Orthorhombic Nb3Mo13 from first principles

Nb3Mo13 was modelled from V3Mo13 (Amm2) by replacing V by Nb.

Structure relaxed by r2SCAN in our DFT code. Also run on that structure: the hybrid HSE06 (our DFT code). Relaxed separately: PBEsol (our DFT code) and the machine-learned potential PET-MAD-S 1.6.

Computing times, on virtual CPUs of a shared Intel Xeon server
Method | k-points | One run
r2SCAN (our DFT code) | 3×6×6 | 3.7 min on 1 CPU
r2SCAN (GPAW) | 3×6×6 | not given
PBEsol (our DFT code) | 3×6×6 | 2 min on 1 CPU
mBEEF (VASP) | 3×6×6 | not given
r2SCAN+SOC (our DFT code) | 3×6×6 | 3 min on 4 CPUs
HSE06 (our DFT code) | 3×6×6 | 2.4 min on 8 CPUs
PET-MAD-S 1.6 | n/a | under 1 s on 1 CPU
One run is the wall time to compute the 16-atom cell from scratch, at fixed geometry with those k-points, plus any analysis of its bands, orbitals and charges, which differs between methods.

HSE06 tends to make a metal's bands too wide and its moments too large, so a GGA is often nearer to measurement. The density of states is a broadened average over interpolated bands, and can be 20% or more from the value at the Fermi level itself.

The crystal is orthorhombic (Amm2). Its primitive cell in POSCAR format:
Nb3Mo13
1.0
8.9638 0 0
0 3.1787 4.4998
0 -3.1787 4.4998
Nb Mo
3 13
Direct
0 0.0018 0.0018
0.251 0.7522 0.7522
0.749 0.7522 0.7522
0 0.5023 0.5023
0.5 0.5022 0.5022
0.5 0.0019 0.0019
0.2511 0.252 0.252
0.7489 0.252 0.252
0 0.4995 0.0046
0 0.0046 0.4995
0.5 0.4995 0.0046
0.5 0.0046 0.4995
0.2527 0.7508 0.2533
0.7473 0.2533 0.7508
0.7473 0.7508 0.2533
0.2527 0.2533 0.7508

At 0 K, PBEsol finds no imaginary vibration at the zone centre.

Property | Method and value
Formation energy (eV/atom) | r2SCAN gives −0.066, PBEsol gives −0.064, PET-MAD-S 1.6 gives −0.046
Volume per atom (Å³) | r2SCAN gives 16.03, PBEsol gives 15.69, PET-MAD-S 1.6 gives 16.09
Bulk modulus (GPa) | PET-MAD-S 1.6 gives 165
Density of states within 0.4 eV of E_F (states/eV per atom) | r2SCAN gives 0.53, HSE06 gives 0.44, PBEsol gives 0.56
Highest phonon at Γ (cm⁻¹) | PBEsol gives 279, PET-MAD-S 1.6 gives 229

It has no band gap in r2SCAN, and the states at the Fermi level are mainly Mo d. It has none in HSE06 either.